Relaxed structures: B2NAs

A uniaxial stress strained B2NAs along [001]. Positive strain is tensile. Indices refer to the conventional cell of the ordered crystal (P-4m2). The atoms and the rest of the lattice relaxed, so that the only stress is the imposed one.

B2NAs (P-4m2), -0.5% uniaxial strain along [001], relaxed in PBE (VASP):
{"group": "P-4m2", "cell": {"a": 3.001, "c": 4.284}, "sites": [["As", "1b", 0.5, 0.5, 0], ["B", "2g", 0, 0.5, 0.3039], ["N", "1d", 0, 0, 0.5]]}

B2NAs (P-4m2), -1% uniaxial strain along [001], relaxed in PBE (VASP):
{"group": "P-4m2", "cell": {"a": 3.004, "c": 4.263}, "sites": [["As", "1b", 0.5, 0.5, 0], ["B", "2g", 0, 0.5, 0.304], ["N", "1d", 0, 0, 0.5]]}

B2NAs (P-4m2), -1.5% uniaxial strain along [001], relaxed in PBE (VASP):
{"group": "P-4m2", "cell": {"a": 3.008, "c": 4.241}, "sites": [["As", "1b", 0.5, 0.5, 0], ["B", "2g", 0, 0.5, 0.3041], ["N", "1d", 0, 0, 0.5]]}

B2NAs (P-4m2), -1.5% uniaxial strain along [001], other dimensions held, relaxed in PBE (VASP):
{"group": "P-4m2", "cell": {"a": 2.998, "c": 4.241}, "sites": [["As", "1b", 0.5, 0.5, 0], ["B", "2g", 0, 0.5, 0.3044], ["N", "1d", 0, 0, 0.5]]}
